Crystal record: Li2Cu (R3m)

Li2Cu was modelled from Li2Ag (R3m; itself made from Li by substitution) by replacing Ag by Cu.

The geometry is from PBE (Quantum ESPRESSO, 50 Ry cutoff) under symmetry constraints. Values from the machine-learned potential PET-OMAD-S follow a separate relaxation.

Computing times, on virtual CPUs of a shared server
Method | k-points | One run
PBE (Quantum ESPRESSO) | 13×13×13 | 3.8 min on 2 CPUs
PET-OMAD-S | n/a | under 1 s on 1 CPU
One run is the wall time to compute the 3-atom cell from scratch, at fixed geometry with those k-points, plus any analysis of its bands, orbitals and charges, which differs between methods.

The density of states is a broadened average over interpolated bands, and can be 20% or more from the value at the Fermi level itself. The orbitals' densities at the program's own Fermi level add up to more than the PBE density of states. Two such values in three are over 10% too low, and some by half. The Fermi velocity is from interpolated bands, which at times puts it 10 to 20% too low.

The crystal is trigonal (R3m). Its primitive cell in JSON:
{"lattice_angstrom": [[-2.6741, 0.0, 0.0], [1.337, -2.3158, 0.0], [1.337, 0.7719, 6.8768]], "species": ["Li", "Li", "Cu"], "fractional": [[0.4318, 0.2159, 0.6476], [0.0127, 0.0064, 0.0191], [0.5555, 0.7778, 0.3333]]}

Property | PBE | PET-OMAD-S
Formation energy (eV/atom) | 0.025 | 0.052
Volume per atom (Å³) | 14.20 | 13.79
Density of states at E_F (states/eV per atom) | 0.36 | n/a
Mean Fermi velocity (10⁵ m/s) | 8.3 | n/a

It has no band gap in PBE.

At 0 K, PET-OMAD-S finds almost no stiffness against one strain. In PBE it is unstable against its elements.